Relaxed structures: Rb2RuO2Cl4

In Rb2RuO2Cl4, a fraction x of the Rb atoms was replaced by K. Every composition used one cell of 9 atoms with 2 of these sites, and the atoms and the lattice relaxed.

Rb2RuO2Cl4 (I4/mmm), relaxed in vdW-DF-cx (VASP):
{"group": "I4/mmm", "cell": {"a": 7.103, "c": 9.008}, "sites": [["Cl", "8h", 0.2396, 0.2396, 0], ["O", "4e", 0, 0, 0.1904], ["Rb", "4d", 0, 0.5, 0.25], ["Ru", "2a", 0, 0, 0]]}

Rb2RuO2Cl4 (I4/mmm), relaxed in AM05 (SIESTA):
{"group": "I4/mmm", "cell": {"a": 7.231, "c": 9.183}, "sites": [["Cl", "8h", 0.2347, 0.2347, 0], ["O", "4e", 0, 0, 0.1879], ["Rb", "4d", 0, 0.5, 0.25], ["Ru", "2a", 0, 0, 0]]}

KRbRuO2Cl4 (I-4m2), relaxed in PBEsol (our DFT code):
{"group": "I-4m2", "cell": {"a": 7.074, "c": 8.775}, "sites": [["Cl", "8g", 0.2392, 0.2392, 0], ["K", "2c", 0, 0.5, 0.25], ["O", "4e", 0, 0, 0.1954], ["Rb", "2d", 0, 0.5, 0.75], ["Ru", "2a", 0, 0, 0]]}

KRbRuO2Cl4 (I-4m2), relaxed in vdW-DF-cx (VASP):
{"group": "I-4m2", "cell": {"a": 7.073, "c": 8.754}, "sites": [["Cl", "8g", 0.2405, 0.2405, 0], ["K", "2c", 0, 0.5, 0.25], ["O", "4e", 0, 0, 0.1959], ["Rb", "2d", 0, 0.5, 0.75], ["Ru", "2a", 0, 0, 0]]}

KRbRuO2Cl4 (I-4m2), relaxed in AM05 (SIESTA):
{"group": "I-4m2", "cell": {"a": 7.176, "c": 8.951}, "sites": [["Cl", "8g", 0.2363, 0.2363, 0], ["K", "2c", 0, 0.5, 0.25], ["O", "4e", 0, 0, 0.1928], ["Rb", "2d", 0, 0.5, 0.75], ["Ru", "2a", 0, 0, 0]]}

K2RuO2Cl4 (I4/mmm), relaxed in vdW-DF-cx (VASP):
{"group": "I4/mmm", "cell": {"a": 7.031, "c": 8.463}, "sites": [["Cl", "8h", 0.2418, 0.2418, 0], ["K", "4d", 0, 0.5, 0.25], ["O", "4e", 0, 0, 0.2026], ["Ru", "2a", 0, 0, 0]]}

K2RuO2Cl4 (I4/mmm), relaxed in AM05 (SIESTA):
{"group": "I4/mmm", "cell": {"a": 7.115, "c": 8.677}, "sites": [["Cl", "8h", 0.2382, 0.2382, 0], ["K", "4d", 0, 0.5, 0.25], ["O", "4e", 0, 0, 0.1989], ["Ru", "2a", 0, 0, 0]]}
